AgAlMo2O8 (P2/c)

AgAlMo2O8 was derived from AgInW2O8 (P2/c) by replacing In by Al, then replacing W by Mo.

Method
r2SCAN: meta-GGA DFT (VASP), gave the structure
HSE06@PBE: hybrid DFT (GPAW), at the r2SCAN geometry
PBEsol: plane-wave DFT (VASP), relaxed for itself
PET-MAD-S 1.6: machine-learned potential, relaxed for itself

Computing times, on virtual CPUs of a shared AMD EPYC server
Method | k-points | One run
r2SCAN (VASP) | 3×6×7 | not given
PBEsol (VASP) | 3×6×7 | not given
r2SCAN+rVV10 (VASP) | 3×6×7 | not given
HSE06@PBE (GPAW) | 2×3×4 | 14 min on 8 CPUs
PET-MAD-S 1.6 | n/a | under 1 s on 1 CPU
One run is the wall time to compute the 24-atom cell from scratch, at fixed geometry with those k-points, plus any analysis of its bands, orbitals and charges, which differs between methods.

Structure
The crystal is monoclinic, P2/c (No. 13), with a = 9.909 Å, b = 5.677 Å, c = 4.848 Å, β = 90.5°. Its sites are O 4g (0.383, 0.132, 0.584), 4g (0.154, 0.384, 0.387), 4g (0.177, 0.088, 0.960), 4g (0.398, 0.386, 0.080); Ag 2e (0, 0.711, 1/4); Al 2f (1/2, 0.656, 1/4); Mo 4g (0.273, 0.193, 0.262). Al has 6 O at 1.86 to 2.00 Å; Ag has 6 O at 2.32 to 2.49 Å; Mo has 6 O at 1.72 to 2.31 Å.

Stability
At 0 K, PET-MAD-S 1.6 finds no imaginary vibration in a supercell of 48 atoms.

Properties
Property | Method and value
Band gap (eV) | r2SCAN gives 1.95, HSE06@PBE gives 3.60, PBEsol gives 1.59
Formation energy (eV/atom) | r2SCAN gives −2.158, PBEsol gives −2.016
Volume per atom (Å³) | r2SCAN gives 11.36, PBEsol gives 11.20, PET-MAD-S 1.6 gives 11.39
Bulk modulus (GPa) | PET-MAD-S 1.6 gives 112
Harmonic-mean electron mass (m_e) | r2SCAN gives 2.454, PBEsol gives 2.891
Harmonic-mean hole mass (m_e) | PBEsol gives 2.16

In r2SCAN the gap is indirect; the valence edge is mainly Ag d and O p; the conduction edge is mainly Mo d.